Relaxed structures: Sr2TiTaO6

Shear strain was applied to Sr2TiTaO6 between [110] and [001]. The strain is the decrease of the right angle between them, in hundredths of a radian. Only the atoms relaxed in the strained cells.

Sr2TiTaO6 (P4/mmm), +1.5% shear strain between [110] and [001], relaxed in PBEsol (VASP):
{"group": "C2/m", "cell": {"a": 5.611, "b": 5.61, "c": 7.938, "beta": 90.86}, "sites": [["O", "4e", 0.25, 0.25, 0], ["O", "4f", 0.25, 0.25, 0.5], ["O", "4i", 0.0004, 0, 0.2502], ["Sr", "4i", 0.0014, 0.5, 0.73], ["Ta", "2a", 0, 0, 0], ["Ti", "2c", 0, 0, 0.5]]}

Sr2TiTaO6 (P4/mmm), +3% shear strain between [110] and [001], relaxed in PBEsol (VASP):
{"group": "C2/m", "cell": {"a": 5.611, "b": 5.61, "c": 7.939, "beta": 91.72}, "sites": [["O", "4e", 0.25, 0.25, 0], ["O", "4f", 0.25, 0.25, 0.5], ["O", "4i", 0.0007, 0, 0.2502], ["Sr", "4i", 0.0027, 0.5, 0.73], ["Ta", "2a", 0, 0, 0], ["Ti", "2c", 0, 0, 0.5]]}

Sr2TiTaO6 (P4/mmm), +4.5% shear strain between [110] and [001], relaxed in PBEsol (VASP):
{"group": "C2/m", "cell": {"a": 5.612, "b": 5.61, "c": 7.94, "beta": 92.58}, "sites": [["O", "4e", 0.25, 0.25, 0], ["O", "4f", 0.25, 0.25, 0.5], ["O", "4i", 0.001, 0, 0.2502], ["Sr", "4i", 0.004, 0.5, 0.7299], ["Ta", "2a", 0, 0, 0], ["Ti", "2c", 0, 0, 0.5]]}
